Crystal record: LuSc2InGaN5 (Imm2)

This crystal was built from Sc3InAlN5 (Imm2; itself made from ScN by substitution) by replacing Al by Ga, then replacing 33.3% of the Sc by Lu in an ordered pattern.

Method
Our DFT code relaxed the cell in HSE06, with our DFT code's soft PAW datasets, plane waves to 420 eV, Gaussian smearing of 0.02 eV, and energies, forces and stresses corrected to twice the k-points along each axis by r2SCAN's change. A copy was also relaxed with r2SCAN (our DFT code) and the machine-learned potential SevenNet-0+D3(BJ).

Computing times, on virtual CPUs of a shared AMD EPYC server
Method | k-points | One run
HSE06 (our DFT code) | 5×5×5 | 1.9 min on 2 CPUs
r2SCAN (our DFT code) | 8×8×8 | 1.9 min on 1 CPU
r2SCAN-L (VASP) | 8×8×8 | not given
SCAN (GPAW) | 8×8×8 | not given
SevenNet-0+D3(BJ) | n/a | under 1 s on 1 CPU
One run is the wall time to compute the 10-atom cell from scratch, at fixed geometry with those k-points, plus any analysis of its bands, orbitals and charges, which differs between methods. Semilocal runs correct the energies, forces and stresses of HSE06 (our DFT code) for a coarse k-mesh, and a single run's time leaves them out.

The HSE06 k-mesh is coarse, which can put its gap about 0.05 eV off.

Properties
Band gap (eV): HSE06 gives 2.27, r2SCAN gives 1.53
Formation energy (eV/atom): HSE06 gives −1.108, r2SCAN gives −1.247, SevenNet-0+D3(BJ) gives −1.259
Volume per atom (Å³): HSE06 gives 11.65, r2SCAN gives 11.69, SevenNet-0+D3(BJ) gives 11.57
Bulk modulus (GPa): SevenNet-0+D3(BJ) gives 191
Harmonic-mean electron mass (m_e): r2SCAN gives 0.770

In HSE06 the gap is indirect.

Stability
At 0 K, HSE06 finds it unstable, with imaginary vibration at the zone centre (down to 141i cm⁻¹).

Structure
data_LuSc2InGaN5
_symmetry_space_group_name_H-M 'Imm2'
_symmetry_Int_Tables_number 44
_cell_length_a 3.207
_cell_length_b 4.582
_cell_length_c 15.849
_cell_angle_alpha 90
_cell_angle_beta 90
_cell_angle_gamma 90
loop_
_atom_site_label
_atom_site_fract_x
_atom_site_fract_y
_atom_site_fract_z
N1 0 0.5 0.1946
N2 0.5 0 0.3075
N3 0 0.5 0.397
N4 0.5 0 0.4973
N5 0.5 0 0.1062
Ga1 0 0 0.3997
Lu1 0 0 0.9963
Sc1 0 0 0.6004
Sc2 0 0 0.2019
In1 0 0 0.799